Relaxed structures: LiAg2Al

In LiAg2Al, every Ag atom was replaced by Ca or Y. Each began in the structure of LiAg2Al, and the atoms and the lattice relaxed within its symmetry.

LiAg2Al (Fm-3m), relaxed in r2SCAN (GPAW):
{"group": "Fm-3m", "cell": {"a": 6.293}, "sites": [["Ag", "8c", 0.25, 0.25, 0.25], ["Al", "4b", 0, 0, 0.5], ["Li", "4a", 0, 0, 0]]}

LiCa2Al (Fm-3m), relaxed in PBEsol (VASP):
{"group": "Fm-3m", "cell": {"a": 7.529}, "sites": [["Al", "4b", 0, 0, 0.5], ["Ca", "8c", 0.25, 0.25, 0.25], ["Li", "4a", 0, 0, 0]]}

LiCa2Al (Fm-3m), relaxed in PBE (Quantum ESPRESSO):
{"group": "Fm-3m", "cell": {"a": 7.599}, "sites": [["Al", "4b", 0, 0, 0.5], ["Ca", "8c", 0.25, 0.25, 0.25], ["Li", "4a", 0, 0, 0]]}

LiCa2Al (Fm-3m), relaxed in r2SCAN (GPAW):
{"group": "Fm-3m", "cell": {"a": 7.625}, "sites": [["Al", "4b", 0, 0, 0.5], ["Ca", "8c", 0.25, 0.25, 0.25], ["Li", "4a", 0, 0, 0]]}

LiY2Al (Fm-3m), relaxed in PBEsol (VASP):
{"group": "Fm-3m", "cell": {"a": 7.223}, "sites": [["Al", "4b", 0, 0, 0.5], ["Li", "4a", 0, 0, 0], ["Y", "8c", 0.25, 0.25, 0.25]]}

LiY2Al (Fm-3m), relaxed in PBE (Quantum ESPRESSO):
{"group": "Fm-3m", "cell": {"a": 7.301}, "sites": [["Al", "4b", 0, 0, 0.5], ["Li", "4a", 0, 0, 0], ["Y", "8c", 0.25, 0.25, 0.25]]}

LiY2Al (Fm-3m), relaxed in r2SCAN (GPAW):
{"group": "Fm-3m", "cell": {"a": 7.308}, "sites": [["Al", "4b", 0, 0, 0.5], ["Li", "4a", 0, 0, 0], ["Y", "8c", 0.25, 0.25, 0.25]]}
